Relaxed structures: InSb

In InSb, one In atom in 16 was replaced by Zn or Pb. All runs used one cell of 32 atoms, in which the atoms and the lattice relaxed.

Zn substituting for In in InSb (F-43m), 1 in 16, relaxed in PBE (VASP):
{"group": "I-43m", "cell": {"a": 13.207}, "sites": [["In", "6b", 0, 0, 0.5], ["In", "24g", 0.002, 0.2475, 0.2475], ["Sb", "8c", 0.1178, 0.1178, 0.1178], ["Sb", "24g", 0.1255, 0.3744, 0.3744], ["Zn", "2a", 0, 0, 0]]}
